Relaxed structures: Pd3Cu

In Pd3Cu, every Cu atom was replaced by Ag or Ta. Each began in the structure of Pd3Cu, and the atoms and the lattice relaxed within its symmetry.

Pd3Ag (I4/mmm), relaxed in PBEsol:
{"group": "I4/mmm", "cell": {"a": 3.894, "c": 7.927}, "sites": [["Ag", "2a", 0, 0, 0], ["Pd", "2b", 0, 0, 0.5], ["Pd", "4d", 0, 0.5, 0.25]]}

Pd3Ta (I4/mmm), held on the lattice of Pd3Cu, relaxed in PBEsol:
{"group": "I4/mmm", "cell": {"a": 3.79, "c": 7.708}, "sites": [["Pd", "2b", 0, 0, 0.5], ["Pd", "4d", 0, 0.5, 0.25], ["Ta", "2a", 0, 0, 0]]}
